Relaxed structures: CoCuAl

Films of CoCuAl with (110) faces were cut to different thicknesses. Each has the bulk's composition, and bare surfaces. The in-plane lattice was held at the bulk's, and all atoms relaxed.

The (110) surface of CoCuAl (I4mm), 4.0 Å film, spin-polarized, relaxed in PBEsol:
6
Lattice="4.007 0 0 -2.0035 4.3038 0 0 0 15.0035" pbc="T T F"
Al 2.003 2.848 6.231
Cu 0 4.215 6.54
Co 0 1.545 6.767
Co 2.003 1.545 8.237
Cu 2.003 4.215 8.464
Al 0 2.848 8.773

The (110) surface of CoCuAl (I4mm), 6.0 Å film, spin-polarized, relaxed in PBEsol:
9
Lattice="4.007 0 0 -2.0035 4.3038 0 0 0 17.007" pbc="T T F"
Al 2.003 2.823 6.378
Cu 2.003 0.004 6.505
Co 0 1.484 6.607
Co 2.003 1.463 8.504
Al 0 2.847 8.504
Cu 2.003 4.284 8.504
Co 0 1.484 10.4
Cu 2.003 0.004 10.502
Al 2.003 2.823 10.629

The (110) surface of CoCuAl (I4mm), 8.0 Å film, relaxed in PBEsol:
12
Lattice="4.007 0 0 -2.0035 4.3038 0 0 0 19.0106" pbc="T T F"
Al 2.003 2.824 6.4
Cu 2.003 0.004 6.518
Co 0 1.482 6.611
Cu 0 0.007 8.518
Co 2.003 1.48 8.486
Al 0 2.811 8.518
Cu 2.003 0.007 10.492
Co 0 1.48 10.524
Al 2.003 2.811 10.493
Co 2.003 1.482 12.4
Cu 0 0.004 12.493
Al 0 2.824 12.611

The (110) surface of CoCuAl (I4mm), 10.0 Å film, relaxed in PBEsol:
15
Lattice="4.007 0 0 -2.0035 4.3038 0 0 0 21.0141" pbc="T T F"
Al 2.003 2.824 6.397
Cu 2.003 0.002 6.522
Co 0 1.486 6.611
Cu 0 0 8.511
Co 2.003 1.482 8.488
Al 0 2.818 8.52
Cu 2.003 0.025 10.507
Co 0 1.475 10.507
Al 2.003 2.795 10.507
Cu 0 0 12.503
Co 2.003 1.482 12.526
Al 0 2.818 12.494
Co 0 1.486 14.403
Cu 2.003 0.002 14.492
Al 2.003 2.824 14.617
